Crystal record: Hf2ZrNiSi4 (Pmm2)

Hf2ZrNiSi4 was derived from Hf2TiNiSi4 (Pmm2; itself made from TiSi by substitution) by replacing Ti by Zr.

Structure relaxed by r2SCAN in the program VASP. Relaxed separately: PBEsol (VASP) and the machine-learned potential PET-OMat-S.

Computing times, on virtual CPUs of a shared Intel Xeon server
Method | k-points | One run
r2SCAN (VASP) | 10×5×8 | not given
r2SCAN (GPAW) | 10×5×8 | 3.4 min on 8 CPUs
PBEsol (VASP) | 10×5×8 | not given
MS-PBEl (VASP) | 10×5×8 | not given
PET-OMat-S | n/a | under 1 s on 1 CPU
PBEsol+DMFT (w2dynamics) | 10×8×6 | not given
One run is the wall time to compute the 8-atom cell from scratch, at fixed geometry with those k-points, plus any analysis of its bands, orbitals and charges, which differs between methods. DMFT's k-points and times are for primitive cells, which can have fewer atoms, and one run covers its bands and all the iterations of its loop.

A machine-learned potential finds that this structure, once disturbed, distorts and gains at least 103 meV per atom. The properties listed below are for a state with no moment on Ni. The density of states is a broadened average over interpolated bands, and can be 20% or more from the value at the Fermi level itself.

The crystal is orthorhombic (Pmm2). Its primitive cell in extended XYZ format, in Å:
8
Lattice="3.7239 0 0 0 7.0042 0 0 0 4.9844" pbc="T T T"
Si 0 5.199 3.18
Si 0 1.805 3.18
Si 1.862 2.027 4.889
Si 1.862 4.977 4.889
Zr 1.862 3.502 2.267
Ni 0 3.502 4.85
Hf 1.862 0 3.085
Hf 0 0 0.606

Property | r2SCAN | PBEsol | PET-OMat-S
Formation energy (eV/atom) | −0.487 | −0.567 | −0.490
Volume per atom (Å³) | 16.25 | 15.97 | 16.51
Density of states at E_F (states/eV per atom) | 0.34 | 0.37 | n/a

It has no band gap in r2SCAN. Dynamical mean-field theory (PBEsol+DMFT in w2dynamics; U = 8.5 eV and J = 0.93 eV on Ni d) describes the paramagnet at 600 K. Such results depend on U and J. The paramagnet is a Fermi liquid. It has a mass enhancement of 1.0 and no large unscreened d moment.

At 0 K, PET-OMat-S finds it unstable against strain.